Relaxed structures: In2CS

In In2CS, every C atom was replaced by Si or Ge. Each began in the structure of In2CS, and the atoms and the lattice relaxed within its symmetry.

In2CS (R3m), relaxed in LDA:
{"group": "R3m", "cell": {"a": 3.759, "c": 19.596}, "sites": [["C", "3a", 0, 0, 0.4972], ["In", "3a", 0, 0, 0.1425], ["In", "3a", 0, 0, 0.6058], ["S", "3a", 0, 0, 0.0046]]}

In2SiS (R3m), relaxed in LDA:
{"group": "R3m", "cell": {"a": 4.256, "c": 20.086}, "sites": [["In", "3a", 0, 0, 0.3805], ["In", "3a", 0, 0, 0.8658], ["S", "3a", 0, 0, 0.9968], ["Si", "3a", 0, 0, 0.5069]]}
